Relaxed structures: W7Ag

Films of W7Ag were cut with (010) or (100) faces. Each has the bulk's composition, and bare surfaces. Indices refer to the conventional cell of the ordered crystal (Cmmm). On the cubic axes of the simpler crystal in which Ag and W aren't told apart, (010) is of the type {110} and (100) is of the type {100}. The in-plane lattice was held at the bulk's, and all atoms relaxed.

The (010) surface of W7Ag (Cmmm), 8.9 Å film, relaxed in r2SCAN:
32
Lattice="18.1841 0 0 0 3.1731 0 0 0 19.6411" pbc="T T F"
Ag 9.092 1.587 6.33
W 2.239 0 6.532
W 15.945 0 6.532
W 0 1.587 6.528
W 4.452 1.587 6.516
W 13.733 1.587 6.516
W 6.604 0 6.655
W 11.58 0 6.655
W 0 0 8.687
W 4.452 0 8.701
Ag 9.092 0 8.702
W 13.732 0 8.701
W 2.223 1.587 8.699
W 6.673 1.587 8.665
W 11.511 1.587 8.665
W 15.961 1.587 8.699
W 2.223 0 10.942
W 15.961 0 10.942
W 4.452 1.587 10.94
Ag 9.092 1.587 10.939
W 13.732 1.587 10.94
W 6.673 0 10.977
W 11.511 0 10.977
W 0 1.587 10.954
W 6.604 1.587 12.986
W 11.58 1.587 12.986
W 0 0 13.113
W 4.452 0 13.125
W 13.733 0 13.125
W 2.239 1.587 13.109
W 15.945 1.587 13.109
Ag 9.092 0 13.311

The (010) surface of W7Ag (Cmmm), 8.9 Å film, relaxed in PBEsol:
32
Lattice="18.0727 0 0 0 3.159 0 0 0 19.6411" pbc="T T F"
Ag 9.036 1.579 6.372
W 2.235 0 6.547
W 15.838 0 6.547
W 0 1.579 6.547
W 4.435 1.579 6.533
W 13.637 1.579 6.533
W 6.58 0 6.669
W 11.493 0 6.669
W 0 0 8.696
W 4.435 0 8.707
Ag 9.036 0 8.713
W 13.638 0 8.707
W 2.215 1.579 8.706
W 6.654 1.579 8.677
W 11.419 1.579 8.677
W 15.858 1.579 8.706
W 2.215 0 10.935
W 15.858 0 10.935
W 0 1.579 10.945
W 4.435 1.579 10.934
Ag 9.036 1.579 10.928
W 13.638 1.579 10.934
W 6.654 0 10.964
W 11.419 0 10.964
W 6.58 1.579 12.972
W 11.493 1.579 12.972
W 0 0 13.094
W 4.435 0 13.109
W 13.637 0 13.109
W 2.235 1.579 13.094
W 15.838 1.579 13.094
Ag 9.036 0 13.269
